Relaxed structures: CuS2

In CuS2, one Cu atom in 8 was replaced by Mn, Co or Ni. All runs used one cell of 24 atoms, in which the atoms and the lattice relaxed.

Mn substituting for Cu in CuS2 (Pa-3), 1 in 8, spin-polarized, relaxed in PBE (VASP):
{"group": "R-3", "cell": {"a": 8.206, "c": 20.128}, "sites": [["Cu", "3a", 0, 0, 0], ["Cu", "9d", 0, 0.5, 0.5], ["Cu", "9e", 0, 0.5, 0], ["Mn", "3b", 0, 0, 0.5], ["S", "6c", 0, 0, 0.199], ["S", "6c", 0, 0, 0.3001], ["S", "18f", 0.0258, 0.7576, 0.0667], ["S", "18f", 0.0371, 0.7816, 0.5636]]}

Co substituting for Cu in CuS2 (Pa-3), 1 in 8, relaxed in PBE (VASP):
{"group": "R-3", "cell": {"a": 8.169, "c": 20.107}, "sites": [["Co", "3b", 0, 0, 0.5], ["Cu", "3a", 0, 0, 0], ["Cu", "9d", 0, 0.5, 0.5], ["Cu", "9e", 0, 0.5, 0], ["S", "6c", 0, 0, 0.1985], ["S", "6c", 0, 0, 0.2995], ["S", "18f", 0.0275, 0.7575, 0.0673], ["S", "18f", 0.0359, 0.7848, 0.5631]]}

Ni substituting for Cu in CuS2 (Pa-3), 1 in 8, relaxed in PBE (VASP):
{"group": "R-3", "cell": {"a": 8.194, "c": 20.139}, "sites": [["Cu", "3a", 0, 0, 0], ["Cu", "9d", 0, 0.5, 0.5], ["Cu", "9e", 0, 0.5, 0], ["Ni", "3b", 0, 0, 0.5], ["S", "6c", 0, 0, 0.1987], ["S", "6c", 0, 0, 0.2996], ["S", "18f", 0.0289, 0.7595, 0.067], ["S", "18f", 0.0359, 0.7797, 0.5641]]}
